Relaxed structures: Hf2Zr3Zn

In Hf2Zr3Zn, every Zn atom was replaced by Cu, Ga or In. Each began in the structure of Hf2Zr3Zn, and the atoms and the lattice relaxed within its symmetry.

Hf2Zr3Zn (P4/mmm), relaxed in PBEsol (our DFT code):
{"group": "P4/mmm", "cell": {"a": 3.157, "c": 12.454}, "sites": [["Hf", "2g", 0, 0, 0.1779], ["Zn", "1b", 0, 0, 0.5], ["Zr", "1c", 0.5, 0.5, 0], ["Zr", "2h", 0.5, 0.5, 0.3516]]}

Hf2Zr3Zn (P4/mmm), relaxed in rVV10 (VASP):
{"group": "P4/mmm", "cell": {"a": 3.224, "c": 12.625}, "sites": [["Hf", "2g", 0, 0, 0.1789], ["Zn", "1b", 0, 0, 0.5], ["Zr", "1c", 0.5, 0.5, 0], ["Zr", "2h", 0.5, 0.5, 0.3518]]}

Hf2Zr3Zn (P4/mmm), relaxed in MS-B86bl (VASP):
{"group": "P4/mmm", "cell": {"a": 3.208, "c": 12.459}, "sites": [["Hf", "2g", 0, 0, 0.1791], ["Zn", "1b", 0, 0, 0.5], ["Zr", "1c", 0.5, 0.5, 0], ["Zr", "2h", 0.5, 0.5, 0.3519]]}

Hf2Zr3Cu (P4/mmm), relaxed in PBEsol (our DFT code):
{"group": "P4/mmm", "cell": {"a": 3.144, "c": 12.261}, "sites": [["Cu", "1b", 0, 0, 0.5], ["Hf", "2g", 0, 0, 0.1824], ["Zr", "1c", 0.5, 0.5, 0], ["Zr", "2h", 0.5, 0.5, 0.3578]]}

Hf2Zr3Ga (P4/mmm), relaxed in PBEsol (our DFT code):
{"group": "P4/mmm", "cell": {"a": 3.122, "c": 12.781}, "sites": [["Ga", "1b", 0, 0, 0.5], ["Hf", "2g", 0, 0, 0.1745], ["Zr", "1c", 0.5, 0.5, 0], ["Zr", "2h", 0.5, 0.5, 0.3507]]}

Hf2Zr3In (P4/mmm), relaxed in PBEsol (our DFT code):
{"group": "P4/mmm", "cell": {"a": 3.114, "c": 13.52}, "sites": [["Hf", "2g", 0, 0, 0.1658], ["In", "1b", 0, 0, 0.5], ["Zr", "1c", 0.5, 0.5, 0], ["Zr", "2h", 0.5, 0.5, 0.331]]}

Hf2Zr3In (P4/mmm), relaxed in rVV10 (VASP):
{"group": "P4/mmm", "cell": {"a": 3.18, "c": 13.733}, "sites": [["Hf", "2g", 0, 0, 0.1665], ["In", "1b", 0, 0, 0.5], ["Zr", "1c", 0.5, 0.5, 0], ["Zr", "2h", 0.5, 0.5, 0.3303]]}

Hf2Zr3In (P4/mmm), relaxed in MS-B86bl (VASP):
{"group": "P4/mmm", "cell": {"a": 3.158, "c": 13.557}, "sites": [["Hf", "2g", 0, 0, 0.1668], ["In", "1b", 0, 0, 0.5], ["Zr", "1c", 0.5, 0.5, 0], ["Zr", "2h", 0.5, 0.5, 0.3312]]}
